Relaxed structures: SnGe3Te4

In SnGe3Te4, every Ge atom was replaced by Cd or Pb. Each began in the structure of SnGe3Te4, and the atoms and the lattice relaxed within its symmetry.

SnGe3Te4 (R3m), relaxed in PBEsol (VASP):
{"group": "R3m", "cell": {"a": 8.479, "c": 10.708}, "sites": [["Ge", "9b", 0.0014, 0.5007, 0.0051], ["Sn", "3a", 0, 0, 0.9911], ["Te", "3a", 0, 0, 0.4764], ["Te", "9b", 0.0045, 0.5023, 0.4778]]}

SnGe3Te4 (R3m), relaxed in optB88-vdW (CP2K):
{"group": "R3m", "cell": {"a": 8.697, "c": 11.511}, "sites": [["Ge", "9b", 0.1671, 0.3342, 0.3444], ["Sn", "3a", 0, 0, 0.9945], ["Te", "3a", 0, 0, 0.4715], ["Te", "9b", 0.0055, 0.5027, 0.4723]]}

SnPb3Te4 (R3m), relaxed in r2SCAN (VASP):
{"group": "R3m", "cell": {"a": 9.19, "c": 11.358}, "sites": [["Pb", "9b", 0.1672, 0.3344, 0.3265], ["Sn", "3a", 0, 0, 0.0056], ["Te", "3a", 0, 0, 0.4847], ["Te", "9b", 0.1702, 0.3404, 0.8154]]}

SnPb3Te4 (R3m), relaxed in optB88-vdW (CP2K):
{"group": "R3m", "cell": {"a": 9.352, "c": 11.604}, "sites": [["Pb", "9b", 0.167, 0.3341, 0.3281], ["Sn", "3a", 0, 0, 0.0043], ["Te", "3a", 0, 0, 0.4834], ["Te", "9b", 0.1694, 0.3388, 0.8147]]}

Cd3SnTe4 (R3m), held on the lattice of SnGe3Te4, relaxed in PBEsol (VASP):
{"group": "R3m", "cell": {"a": 8.479, "c": 10.665}, "sites": [["Cd", "9b", 0.1668, 0.3335, 0.3229], ["Sn", "3a", 0, 0, 0.9895], ["Te", "3a", 0, 0, 0.4894], ["Te", "9b", 0.1667, 0.3335, 0.8228]]}
